Relaxed structures: Pb2Zn3SeTe4

In Pb2Zn3SeTe4, every Zn atom was replaced by Cd or Hg. Each began in the structure of Pb2Zn3SeTe4, and the atoms and the lattice relaxed within its symmetry.

Pb2Zn3SeTe4 (I4mm), unstable to distortion according to a learned potential, relaxed in PBEsol (VASP):
{"group": "I4mm", "cell": {"a": 4.296, "c": 29.077}, "sites": [["Pb", "2a", 0, 0, 0.0023], ["Pb", "2a", 0, 0, 0.7898], ["Se", "2a", 0, 0, 0.6916], ["Te", "2a", 0, 0, 0.1088], ["Te", "2a", 0, 0, 0.2915], ["Te", "2a", 0, 0, 0.507], ["Te", "2a", 0, 0, 0.8975], ["Zn", "2a", 0, 0, 0.1993], ["Zn", "2a", 0, 0, 0.4063], ["Zn", "2a", 0, 0, 0.606]]}

Pb2Cd3SeTe4 (I4mm), unstable to distortion according to a learned potential, relaxed in PBEsol (VASP):
{"group": "I4mm", "cell": {"a": 4.369, "c": 30.149}, "sites": [["Cd", "2a", 0, 0, 0.2004], ["Cd", "2a", 0, 0, 0.4015], ["Cd", "2a", 0, 0, 0.6045], ["Pb", "2a", 0, 0, 0.001], ["Pb", "2a", 0, 0, 0.7921], ["Se", "2a", 0, 0, 0.6959], ["Te", "2a", 0, 0, 0.106], ["Te", "2a", 0, 0, 0.2971], ["Te", "2a", 0, 0, 0.5035], ["Te", "2a", 0, 0, 0.898]]}

Pb2Hg3SeTe4 (I4mm), unstable to distortion according to a learned potential, relaxed in PBEsol (VASP):
{"group": "I4mm", "cell": {"a": 4.394, "c": 30.071}, "sites": [["Hg", "2a", 0, 0, 0.2009], ["Hg", "2a", 0, 0, 0.4014], ["Hg", "2a", 0, 0, 0.6037], ["Pb", "2a", 0, 0, 0.0012], ["Pb", "2a", 0, 0, 0.7911], ["Se", "2a", 0, 0, 0.6955], ["Te", "2a", 0, 0, 0.1071], ["Te", "2a", 0, 0, 0.2956], ["Te", "2a", 0, 0, 0.5053], ["Te", "2a", 0, 0, 0.898]]}

Pb2Cd3SeTe4 (I4mm), held on the lattice of Pb2Zn3SeTe4, relaxed in r2SCAN (VASP):
{"group": "I4mm", "cell": {"a": 4.352, "c": 29.762}, "sites": [["Cd", "2a", 0, 0, 0.2005], ["Cd", "2a", 0, 0, 0.4011], ["Cd", "2a", 0, 0, 0.6043], ["Pb", "2a", 0, 0, 0.0011], ["Pb", "2a", 0, 0, 0.7924], ["Se", "2a", 0, 0, 0.696], ["Te", "2a", 0, 0, 0.1059], ["Te", "2a", 0, 0, 0.2976], ["Te", "2a", 0, 0, 0.5029], ["Te", "2a", 0, 0, 0.8981]]}

Pb2Cd3SeTe4 (I4mm), held on the lattice of Pb2Zn3SeTe4, relaxed in PBEsol (VASP):
{"group": "I4mm", "cell": {"a": 4.296, "c": 29.079}, "sites": [["Cd", "2a", 0, 0, 0.2013], ["Cd", "2a", 0, 0, 0.4013], ["Cd", "2a", 0, 0, 0.6032], ["Pb", "2a", 0, 0, 0.0012], ["Pb", "2a", 0, 0, 0.7925], ["Se", "2a", 0, 0, 0.6955], ["Te", "2a", 0, 0, 0.1059], ["Te", "2a", 0, 0, 0.2987], ["Te", "2a", 0, 0, 0.5027], ["Te", "2a", 0, 0, 0.8978]]}
